Relaxed structures: GaAlAs2

A uniaxial stress strained GaAlAs2 along [001]. Positive strain is tensile. The atoms and the rest of the lattice relaxed, so that the only stress is the imposed one.

GaAlAs2 (P-4m2), -1.2% uniaxial strain along [001], relaxed in PBEsol (Quantum ESPRESSO):
{"group": "P-4m2", "cell": {"a": 4.026, "c": 5.595}, "sites": [["Al", "1a", 0, 0, 0], ["As", "2g", 0, 0.5, 0.2495], ["Ga", "1c", 0.5, 0.5, 0.5]]}

GaAlAs2 (P-4m2), -1.2% uniaxial strain along [001], relaxed in PBE+D3(BJ) (CP2K):
{"group": "P-4m2", "cell": {"a": 4.042, "c": 5.615}, "sites": [["Al", "1a", 0, 0, 0], ["As", "2g", 0, 0.5, 0.2478], ["Ga", "1c", 0.5, 0.5, 0.5]]}

GaAlAs2 (P-4m2), -2.4% uniaxial strain along [001], relaxed in PBEsol (Quantum ESPRESSO):
{"group": "P-4m2", "cell": {"a": 4.042, "c": 5.527}, "sites": [["Al", "1a", 0, 0, 0], ["As", "2g", 0, 0.5, 0.2493], ["Ga", "1c", 0.5, 0.5, 0.5]]}

GaAlAs2 (P-4m2), -2.4% uniaxial strain along [001], relaxed in PBE+D3(BJ) (CP2K):
{"group": "P-4m2", "cell": {"a": 4.058, "c": 5.546}, "sites": [["Al", "1a", 0, 0, 0], ["As", "2g", 0, 0.5, 0.2476], ["Ga", "1c", 0.5, 0.5, 0.5]]}

GaAlAs2 (P-4m2), -3.6% uniaxial strain along [001], relaxed in PBEsol (Quantum ESPRESSO):
{"group": "P-4m2", "cell": {"a": 4.059, "c": 5.459}, "sites": [["Al", "1a", 0, 0, 0], ["As", "2g", 0, 0.5, 0.2491], ["Ga", "1c", 0.5, 0.5, 0.5]]}

GaAlAs2 (P-4m2), -3.6% uniaxial strain along [001], relaxed in PBE+D3(BJ) (CP2K):
{"group": "P-4m2", "cell": {"a": 4.075, "c": 5.478}, "sites": [["Al", "1a", 0, 0, 0], ["As", "2g", 0, 0.5, 0.2473], ["Ga", "1c", 0.5, 0.5, 0.5]]}

GaAlAs2 (P-4m2), -3.6% uniaxial strain along [001], other dimensions held, relaxed in PBEsol (Quantum ESPRESSO):
{"group": "P-4m2", "cell": {"a": 4.01, "c": 5.459}, "sites": [["Al", "1a", 0, 0, 0], ["As", "2g", 0, 0.5, 0.2492], ["Ga", "1c", 0.5, 0.5, 0.5]]}

GaAlAs2 (P-4m2), -3.6% uniaxial strain along [001], other dimensions held, relaxed in PBE+D3(BJ) (CP2K):
{"group": "P-4m2", "cell": {"a": 4.026, "c": 5.478}, "sites": [["Al", "1a", 0, 0, 0], ["As", "2g", 0, 0.5, 0.2475], ["Ga", "1c", 0.5, 0.5, 0.5]]}
